Relaxed structures: Ba2Pt3

The outermost plane of Pt on both faces of a (110) film of Ba2Pt3 was replaced by Ni, Pd or Ag. The film has 15 atoms in its cell. They relaxed, at the in-plane lattice that an earlier step gave it.

A (110) film of Ba2Pt3, about 7 Å thick, relaxed in PBEsol:
15
Lattice="8.4699 0 0 0 5.9161 0 0 0 19.4295" pbc="T T F"
Ba 7.765 2.526 6.465
Pt 6.653 5.663 6.795
Pt 4.274 1.001 7.466
Ba 1.036 5.499 8.065
Pt 2.195 2.323 8.269
Ba 4.815 4.007 8.596
Pt 6.378 1.22 8.982
Pt 0 2.537 9.715
Pt 2.092 3.854 10.447
Ba 3.655 1.066 10.834
Pt 6.275 2.751 11.161
Ba 7.434 5.491 11.365
Pt 4.196 4.073 11.964
Pt 1.817 5.327 12.634
Ba 0.705 2.548 12.965

A (110) film of Ba2Pt3, about 7 Å thick, with Ni for the outermost Pt, relaxed in PBEsol:
15
Lattice="8.4699 0 0 0 5.9161 0 0 0 19.4999" pbc="T T F"
Ba 7.767 2.488 6.536
Ni 6.48 5.848 6.946
Pt 4.278 1.015 7.537
Ba 1.032 5.511 8.097
Pt 2.166 2.355 8.257
Ba 4.826 4.006 8.642
Pt 6.398 1.186 9.029
Pt 0 2.537 9.75
Pt 2.072 3.888 10.471
Ba 3.644 1.068 10.858
Pt 6.304 2.719 11.243
Ba 7.437 5.479 11.403
Pt 4.192 4.059 11.963
Ni 1.989 5.142 12.554
Ba 0.703 2.586 12.964

A (110) film of Ba2Pt3, about 7 Å thick, with Pd for the outermost Pt, relaxed in PBEsol:
15
Lattice="8.4699 0 0 0 5.9161 0 0 0 19.4999" pbc="T T F"
Ba 7.815 2.493 6.527
Pd 6.631 5.662 6.792
Pt 4.259 0.992 7.516
Ba 1.068 5.494 8.136
Pt 2.183 2.333 8.296
Ba 4.809 4.003 8.632
Pt 6.378 1.211 8.997
Pt 0 2.537 9.75
Pt 2.092 3.863 10.503
Ba 3.66 1.071 10.868
Pt 6.287 2.741 11.204
Ba 7.402 5.496 11.364
Pt 4.211 4.082 11.984
Pd 1.839 5.328 12.707
Ba 0.655 2.581 12.973

A (110) film of Ba2Pt3, about 7 Å thick, with Ag for the outermost Pt, relaxed in PBEsol:
15
Lattice="8.4699 0 0 0 5.9161 0 0 0 19.4999" pbc="T T F"
Ba 7.988 2.485 6.524
Ag 6.486 5.608 6.534
Pt 4.169 0.957 7.587
Ba 1.099 5.514 8.18
Pt 2.133 2.408 8.27
Ba 4.793 3.971 8.671
Pt 6.405 1.171 8.882
Pt 0 2.537 9.75
Pt 2.064 3.903 10.618
Ba 3.677 1.103 10.829
Pt 6.336 2.666 11.23
Ba 7.371 5.476 11.319
Pt 4.301 4.117 11.913
Ba 0.482 2.589 12.975
Ag 1.984 5.382 12.965
